Relaxed structures: In2GeSiO7

A uniaxial stress strained In2GeSiO7 along [100]. Positive strain is tensile. Indices refer to the conventional cell of the ordered crystal (Cm). The atoms and the rest of the lattice relaxed, so that the only stress is the imposed one.

In2GeSiO7 (Cm), -1.5% uniaxial strain along [100], relaxed in PBEsol (VASP):
{"group": "Cm", "cell": {"a": 6.501, "b": 8.817, "c": 4.865, "beta": 101.66}, "sites": [["Ge", "2a", 0.2432, 0, 0.4038], ["In", "4b", 0.0038, 0.3074, 0.9992], ["O", "2a", 0.08, 0.5, 0.3088], ["O", "2a", 0.3814, 0, 0.7534], ["O", "2a", 0.4813, 0.5, 0.4497], ["O", "4b", 0.2461, 0.172, 0.2187], ["O", "4b", 0.269, 0.3468, 0.7807], ["Si", "2a", 0.2761, 0.5, 0.587]]}

In2GeSiO7 (Cm), -0.75% uniaxial strain along [100], relaxed in PBEsol (VASP):
{"group": "Cm", "cell": {"a": 6.551, "b": 8.794, "c": 4.856, "beta": 101.83}, "sites": [["Ge", "2a", 0.2401, 0, 0.4047], ["In", "4b", 0.0036, 0.3072, 0.9995], ["O", "2a", 0.083, 0.5, 0.3059], ["O", "2a", 0.3839, 0, 0.7513], ["O", "2a", 0.4822, 0.5, 0.4554], ["O", "4b", 0.2457, 0.1712, 0.2175], ["O", "4b", 0.2683, 0.3463, 0.7808], ["Si", "2a", 0.2757, 0.5, 0.5871]]}

In2GeSiO7 (Cm), +0.75% uniaxial strain along [100], relaxed in PBEsol (VASP):
{"group": "Cm", "cell": {"a": 6.65, "b": 8.749, "c": 4.84, "beta": 102.18}, "sites": [["Ge", "2a", 0.2342, 0, 0.4065], ["In", "4b", 0.003, 0.3067, 0.9999], ["O", "2a", 0.089, 0.5, 0.3004], ["O", "2a", 0.3884, 0, 0.7471], ["O", "2a", 0.4842, 0.5, 0.4671], ["O", "4b", 0.2445, 0.1698, 0.2153], ["O", "4b", 0.267, 0.3453, 0.7807], ["Si", "2a", 0.2753, 0.5, 0.5873]]}

In2GeSiO7 (Cm), +1.5% uniaxial strain along [100], relaxed in PBEsol (VASP):
{"group": "Cm", "cell": {"a": 6.699, "b": 8.728, "c": 4.832, "beta": 102.35}, "sites": [["Ge", "2a", 0.2316, 0, 0.4073], ["In", "4b", 0.0026, 0.3065, 0.9999], ["O", "2a", 0.0917, 0.5, 0.2981], ["O", "2a", 0.3902, 0, 0.7452], ["O", "2a", 0.4853, 0.5, 0.4726], ["O", "4b", 0.2437, 0.1691, 0.2142], ["O", "4b", 0.2665, 0.3448, 0.7806], ["Si", "2a", 0.2754, 0.5, 0.5874]]}

In2GeSiO7 (Cm), +1.5% uniaxial strain along [100], other dimensions held, relaxed in PBEsol (VASP):
{"group": "Cm", "cell": {"a": 6.699, "b": 8.77, "c": 4.852, "beta": 102.18}, "sites": [["Ge", "2a", 0.2317, 0, 0.407], ["In", "4b", 0.0025, 0.307, 0.9997], ["O", "2a", 0.0925, 0.5, 0.2986], ["O", "2a", 0.3906, 0, 0.7439], ["O", "2a", 0.4858, 0.5, 0.4748], ["O", "4b", 0.2429, 0.1684, 0.2129], ["O", "4b", 0.2667, 0.3452, 0.7811], ["Si", "2a", 0.2752, 0.5, 0.5882]]}
